Relaxed structures: Pb3Cd3SeTe5

In Pb3Cd3SeTe5, every Cd atom was replaced by Zn or Hg. Each began in the structure of Pb3Cd3SeTe5, and the atoms and the lattice relaxed within its symmetry.

Pb3Zn3SeTe5 (Cm), held on the lattice of Pb3Cd3SeTe5, relaxed in PBEsol (VASP):
{"group": "Cm", "cell": {"a": 18.69, "b": 4.448, "c": 8.908, "beta": 103.79}, "sites": [["Pb", "2a", 0.1587, 0, 0.5607], ["Pb", "2a", 0.4939, 0, 0.2605], ["Pb", "2a", 0.4973, 0, 0.7756], ["Se", "2a", 0.3347, 0, 0.2459], ["Te", "2a", 0.1754, 0.5, 0.3403], ["Te", "2a", 0.1869, 0.5, 0.8843], ["Te", "2a", 0.3289, 0, 0.6723], ["Te", "2a", 0.4605, 0.5, 0.012], ["Te", "2a", 0.4771, 0.5, 0.5183], ["Zn", "2a", 0.2368, 0, 0.0238], ["Zn", "2a", 0.3242, 0.5, 0.3729], ["Zn", "2a", 0.3255, 0.5, 0.8337]]}
